Cubic TiCuZnAl from first principles

TiCuZnAl was derived from TiPdZnAl (F-43m) by replacing Pd by Cu.

Method
Our DFT code relaxed the cell in r2SCAN, with our DFT code's soft PAW datasets, plane waves to 500 eV, Gaussian smearing of 0.1 eV. A copy was also relaxed with the hybrid HSE06 (our DFT code).

Computing times, on virtual CPUs of a shared AMD EPYC server
Method | k-points | One run
r2SCAN (our DFT code) | 11×11×11 | 24 s on 1 CPU
OFR2 (VASP) | 11×11×11 | not given
r2SCAN+SOC (our DFT code) | 11×11×11 | 34 s on 1 CPU
HSE06 (our DFT code) | 9×9×9 | 27 s on 4 CPUs
HSE03+SOC (our DFT code) | 9×9×9 | 84 s on 12 CPUs
One run is the wall time to compute the 4-atom cell from scratch, at fixed geometry with those k-points, plus any analysis of its bands, orbitals and charges, which differs between methods.

The plasma energy is the unscreened one, from the bands' slopes on the Fermi surface, which was sampled on a fine grid of its own, and not on the k-mesh. It is not the plasmon's energy, which is shifted by transitions between bands. Among metals that have been measured, Drude fits to optical data mostly come within 10% of such values for simple and noble metals. They are up to about 40% lower for transition metals and their compounds, and lower still for strongly correlated ones. The resistivity is only the part that phonons cause in a perfect, ordered crystal, by the Boltzmann equation with harmonic phonons and no thermal expansion. ABINIT's is scaled to our DFT code's PBEsol plasma energy. In tests, half of 74 compounds measured 1.1 to 2 times r2SCAN's value, or 1.2 to 2.1 times PBEsol's, in part from their defects. A quarter measured more, carbides often several times as much, and a few about a third less than was computed. HSE06 tends to make a metal's bands too wide and its moments too large, so a GGA is often nearer to measurement.

Structure
The crystal is cubic, F-43m (No. 216), with a = 6.078 Å. Its sites are Al 4b (0, 0, 1/2); Ti 4a (0, 0, 0); Zn 4d (1/4, 1/4, 3/4); Cu 4c (1/4, 1/4, 1/4).

Stability
At 0 K, r2SCAN finds no imaginary vibration in a supercell of 256 atoms.

Properties
Method | Formation energy (eV/atom) | Volume per atom (Å³) | Resistivity from phonons at 300 K (mean over directions), in μΩ cm | Drude plasma energy (mean over directions), in eV
r2SCAN | −0.229 | 14.04 | 22.4 | 3.99
HSE06 | −0.173 | 14.24 | n/a | n/a

It has no band gap in r2SCAN, and the states at the Fermi level are mainly Ti d. It has none in HSE06 or HSE03+SOC either. In ABINIT, PBEsol gives a resistivity from phonons at 300 K (mean over directions) of 25.6 μΩ cm (while in our DFT code it gives 23.0 μΩ cm).